Relaxed structures: Al2H3P3O9

In Al2H3P3O9, one O atom in 18 (2-fold site) was replaced by N, F or Cl. All runs used one cell of 34 atoms, in which the atoms and the lattice relaxed.

N substituting for O (2-fold site) in Al2H3P3O9 (P63/m), 1 in 18, spin-polarized, relaxed in PBE:
34
Lattice="-0.0183 -0.0021 7.1989 -4.0544 6.9474 0.008 -4.0367 -6.937 0.0123" pbc="T T T"
Al -4.054 2.336 0.399
N -4.484 -3.941 0.504
O -2.482 -1.996 0.515
O -5.115 -1.096 0.491
P -1.677 -2.177 1.796
P -5.337 -0.337 1.793
H -6.688 0.047 1.807
O -4.502 0.991 1.807
O -2.676 2.628 1.816
O -5 3.386 1.809
H -4.724 5.749 1.776
P -5.156 -4.473 1.868
H -0.898 1.081 2.006
O -4.5 -3.852 3.104
O -2.458 -1.958 3.084
O -5.107 -1.138 3.07
Al -4.083 2.325 3.221
Al -4.024 -2.302 3.988
O -2.997 1.149 4.127
O -5.647 1.986 4.112
O -3.57 3.845 4.125
H -3.397 -5.689 5.415
O -3.071 -3.326 5.369
O -5.438 -2.634 5.399
H -7.303 -1.15 5.415
O -3.635 -0.958 5.398
H -1.435 -0.04 5.41
P -2.783 0.356 5.411
P -6.43 2.22 5.401
P -2.967 4.415 5.403
O -2.996 1.136 6.704
O -5.624 2.025 6.679
O -3.537 3.851 6.7
Al -4.069 -2.318 6.804

F substituting for O (2-fold site) in Al2H3P3O9 (P63/m), 1 in 18, spin-polarized, relaxed in PBE:
34
Lattice="-0.1237 -0.0692 7.2289 -3.9792 6.996 0.0022 -4.1244 -7.0792 0.1362" pbc="T T T"
F -4.399 -3.801 0.428
O -2.422 -1.962 0.543
O -5.103 -1.16 0.543
Al -4.001 2.296 0.468
H -4.732 -5.588 1.38
P -5.39 -0.421 1.84
H -6.752 -0.075 1.806
P -1.726 -2.237 1.869
O -4.598 0.931 1.886
O -4.974 3.364 1.853
O -2.696 2.457 1.982
H -4.683 5.717 1.984
P -1.257 2.006 2.401
O -2.589 -2.085 3.115
O -5.204 -1.236 3.118
O -4.552 -3.978 3.187
Al -4.209 2.263 3.305
Al -4.147 -2.397 4.057
O -5.781 1.908 4.151
O -3.676 3.763 4.239
O -3.152 1.096 4.277
O -3.162 -3.393 5.438
H -3.565 -5.748 5.546
O -5.568 -2.727 5.463
O -3.753 -1.054 5.467
H -1.551 -0.138 5.466
P -2.898 0.254 5.522
P -6.497 2.181 5.472
P -3.001 4.332 5.488
H -3.399 5.679 5.562
O -5.65 1.98 6.72
O -3.44 3.689 6.804
Al -4.131 -2.396 6.872
O -3.082 0.969 6.854

Cl substituting for O (2-fold site) in Al2H3P3O9 (P63/m), 1 in 18, spin-polarized, relaxed in PBE:
34
Lattice="-0.283 -0.1261 7.2886 -4.0006 6.8664 0.039 -4.3954 -7.0988 0.2786" pbc="T T T"
Cl -4.568 -4.544 0.415
O -2.656 -2.093 0.538
Al -4.041 2.257 0.503
O -5.251 -1.306 0.663
H -6.916 -0.095 1.791
P -1.924 -2.243 1.864
H -1.017 -1.172 1.941
P -5.563 -0.458 1.893
O -4.742 0.872 1.903
O -5.042 3.325 1.889
O -2.806 2.347 2.06
P -5.68 -5.081 2.628
O -2.798 -2.153 3.113
O -5.424 -1.212 3.217
O -4.978 -3.922 3.327
H -1.336 1.001 3.367
Al -4.314 2.201 3.355
Al -4.349 -2.411 4.064
O -5.942 1.94 4.135
O -3.775 3.678 4.326
O -3.392 0.986 4.392
O -3.474 -3.453 5.456
O -4.084 -1.147 5.54
H -7.594 1.021 5.508
P -6.661 2.068 5.473
H -1.843 -0.322 5.576
P -3.172 0.131 5.629
P -3.112 4.231 5.59
O -5.958 -2.809 5.692
H -3.541 5.568 5.689
O -5.793 1.943 6.713
Al -4.502 -2.508 6.901
O -3.552 3.559 6.898
O -3.348 0.806 6.978
